Relaxed structures: MnFe2ZnN

One point defect at a time was put into MnFe2ZnN: N vacancy; Mn-on-Zn antisite; Fe-on-Zn antisite. The perfect cell has 30 atoms. Its lattice was held, and the atoms relaxed.

A neutral N vacancy in MnFe2ZnN (P4/mmm), 30-atom cell, spin-polarized, relaxed in r2SCAN:
{"group": "C2/m", "cell": {"a": 11.021, "b": 7.54, "c": 8.879, "beta": 111.7}, "sites": [["Fe", "2c", 0, 0, 0.5], ["Fe", "2d", 0, 0.5, 0.5], ["Fe", "4g", 0, 0.2649, 0], ["Fe", "4i", 0.1544, 0.5, 0.1543], ["Fe", "4i", 0.1661, 0, 0.1664], ["Fe", "8j", 0.1694, 0.2497, 0.6697], ["Mn", "4i", 0.0826, 0.5, 0.836], ["Mn", "4i", 0.0834, 0, 0.835], ["Mn", "4i", 0.2499, 0.5, 0.498], ["N", "2a", 0, 0, 0], ["N", "4i", 0.1663, 0.5, 0.665], ["N", "4i", 0.1676, 0, 0.6697], ["Zn", "4e", 0.25, 0.25, 0], ["Zn", "8j", 0.0821, 0.2513, 0.3317]]}

A neutral N vacancy in MnFe2ZnN (P4/mmm), 30-atom cell, spin-polarized, relaxed in PBEsol:
{"group": "C2/m", "cell": {"a": 10.479, "b": 7.416, "c": 8.28, "beta": 108.35}, "sites": [["Fe", "2c", 0, 0, 0.5], ["Fe", "2d", 0, 0.5, 0.5], ["Fe", "4g", 0, 0.2613, 0], ["Fe", "4i", 0.1567, 0.5, 0.1573], ["Fe", "4i", 0.166, 0, 0.1657], ["Fe", "8j", 0.1679, 0.2493, 0.6654], ["Mn", "4i", 0.0795, 0.5, 0.8434], ["Mn", "4i", 0.0825, 0, 0.8317], ["Mn", "4i", 0.2499, 0, 0.4959], ["N", "2a", 0, 0, 0], ["N", "4i", 0.1634, 0.5, 0.6741], ["N", "4i", 0.1707, 0, 0.6666], ["Zn", "4e", 0.25, 0.25, 0], ["Zn", "8j", 0.0825, 0.2515, 0.3319]]}

A neutral Mn-on-Zn antisite in MnFe2ZnN (P4/mmm), 30-atom cell, spin-polarized, relaxed in r2SCAN:
{"group": "C2/m", "cell": {"a": 11.021, "b": 7.54, "c": 8.879, "beta": 111.7}, "sites": [["Fe", "4f", 0.25, 0.25, 0.5], ["Fe", "4i", 0.0822, 0.5, 0.3311], ["Fe", "4i", 0.084, 0, 0.3347], ["Fe", "4i", 0.2456, 0.5, 0.9979], ["Fe", "8j", 0.0823, 0.249, 0.8345], ["Mn", "2b", 0, 0.5, 0], ["Mn", "4h", 0, 0.247, 0.5], ["Mn", "8j", 0.1703, 0.2454, 0.1699], ["N", "4e", 0.25, 0.25, 0], ["N", "8j", 0.0841, 0.2496, 0.3333], ["Zn", "2a", 0, 0, 0], ["Zn", "4i", 0.1642, 0.5, 0.6645], ["Zn", "4i", 0.1675, 0, 0.6687]]}

A neutral Mn-on-Zn antisite in MnFe2ZnN (P4/mmm), 30-atom cell, spin-polarized, relaxed in PBEsol:
{"group": "C2/m", "cell": {"a": 10.479, "b": 7.416, "c": 8.28, "beta": 108.35}, "sites": [["Fe", "4f", 0.25, 0.25, 0.5], ["Fe", "4i", 0.0843, 0.5, 0.3341], ["Fe", "4i", 0.0845, 0, 0.3355], ["Fe", "4i", 0.2495, 0.5, 0.0006], ["Fe", "8j", 0.0831, 0.2482, 0.8329], ["Mn", "2b", 0, 0.5, 0], ["Mn", "4h", 0, 0.2486, 0.5], ["Mn", "8j", 0.1686, 0.247, 0.1687], ["N", "4e", 0.25, 0.25, 0], ["N", "8j", 0.0836, 0.2497, 0.3337], ["Zn", "2a", 0, 0, 0], ["Zn", "4i", 0.165, 0.5, 0.6664], ["Zn", "4i", 0.167, 0, 0.667]]}

A neutral Fe-on-Zn antisite in MnFe2ZnN (P4/mmm), 30-atom cell, spin-polarized, relaxed in r2SCAN:
{"group": "C2/m", "cell": {"a": 11.021, "b": 7.54, "c": 8.879, "beta": 111.7}, "sites": [["Fe", "2b", 0, 0.5, 0], ["Fe", "4f", 0.25, 0.25, 0.5], ["Fe", "4i", 0.0818, 0.5, 0.3293], ["Fe", "4i", 0.0822, 0, 0.3322], ["Fe", "4i", 0.246, 0.5, 0.9992], ["Fe", "8j", 0.0819, 0.2522, 0.8351], ["Mn", "4h", 0, 0.2493, 0.5], ["Mn", "8j", 0.167, 0.2506, 0.1666], ["N", "4e", 0.25, 0.25, 0], ["N", "8j", 0.0843, 0.2495, 0.3337], ["Zn", "2a", 0, 0, 0], ["Zn", "4i", 0.1663, 0, 0.6677], ["Zn", "4i", 0.1666, 0.5, 0.6669]]}

A neutral Fe-on-Zn antisite in MnFe2ZnN (P4/mmm), 30-atom cell, spin-polarized, relaxed in PBEsol:
{"group": "C2/m", "cell": {"a": 10.479, "b": 7.416, "c": 8.28, "beta": 108.35}, "sites": [["Fe", "2b", 0, 0.5, 0], ["Fe", "4f", 0.25, 0.25, 0.5], ["Fe", "4i", 0.0836, 0.5, 0.3308], ["Fe", "4i", 0.0837, 0, 0.3348], ["Fe", "4i", 0.2473, 0.5, 0.0012], ["Fe", "8j", 0.0822, 0.2507, 0.8349], ["Mn", "4h", 0, 0.2494, 0.5], ["Mn", "8j", 0.1672, 0.2494, 0.1671], ["N", "4e", 0.25, 0.25, 0], ["N", "8j", 0.0836, 0.2495, 0.3341], ["Zn", "2a", 0, 0, 0], ["Zn", "4i", 0.1658, 0.5, 0.6667], ["Zn", "4i", 0.1665, 0, 0.6671]]}
